Crystal record: B4Te3SeS4 (P1)

This crystal was modelled from BSeS (P-1) by replacing 75% of the Se by Te in an ordered pattern.

Method
Structure relaxed by HSE06+D3 in the program VASP. Relaxed separately: r2SCAN+D3(BJ) (our DFT code).

Computing times, on virtual CPUs of a shared AMD EPYC server
Method | k-points | One run
HSE06+D3 (VASP) | 3×3×3 | not given
r2SCAN+D3(BJ) (our DFT code) | 5×4×4 | 2.8 min on 1 CPU
r2SCAN (our DFT code) | 5×4×4 | 84 s on 1 CPU
One run is the wall time to compute the 12-atom cell from scratch, at fixed geometry with those k-points, plus any analysis of its bands, orbitals and charges, which differs between methods. Semilocal runs correct the energies, forces and stresses of HSE06+D3 (VASP) for a coarse k-mesh, and a single run's time leaves them out.

The cell's proportions changed by 44% as it relaxed. Spin-orbit coupling is left out of the properties listed below, though the crystal holds Te. The formation energy's elemental references include the S8 molecule. HSE06+D3 (VASP): In tests on layered crystals, this functional mostly had a layer's own lattice within 1%, but put the layers 2 to 3% too far apart. The HSE06+D3 k-mesh is coarse, which can put its gap about 0.05 eV off.

Structure
data_B4Te3SeS4
_symmetry_space_group_name_H-M 'P1'
_symmetry_Int_Tables_number 1
_cell_length_a 6.234
_cell_length_b 7.146
_cell_length_c 8.719
_cell_angle_alpha 109.91
_cell_angle_beta 91.96
_cell_angle_gamma 114.2
loop_
_atom_site_label
_atom_site_fract_x
_atom_site_fract_y
_atom_site_fract_z
B1 0.9302 0.0722 0.7285
B2 0.9358 0.5711 0.2345
B3 0.0729 0.4224 0.7641
B4 0.0548 0.9212 0.2675
S1 0.235 0.8 0.3262
S2 0.2391 0.2841 0.8115
S3 0.7549 0.6944 0.1793
S4 0.7662 0.208 0.674
Te1 0.7795 0.7347 0.7056
Se1 0.8124 0.2607 0.1949
Te2 0.2183 0.7685 0.8136
Te3 0.2008 0.2628 0.3002

Properties
Property | HSE06+D3 | r2SCAN+D3(BJ)
Band gap (eV) | 1.67 | 0.83
Formation energy (eV/atom) | n/a | −0.178
Volume per atom (Å³) | 27.18 | 25.30

In HSE06+D3 the gap is indirect. Local-orbital LDA in the program CP2K disagrees on the band gap, giving 0.05 eV. rVV10 in our DFT code disagrees on the band gap, giving 0.33 eV.

Stability
At 0 K, the machine-learned potential PET-MAD-S 1.6+D3(BJ) finds no imaginary vibration in a supercell of 48 atoms.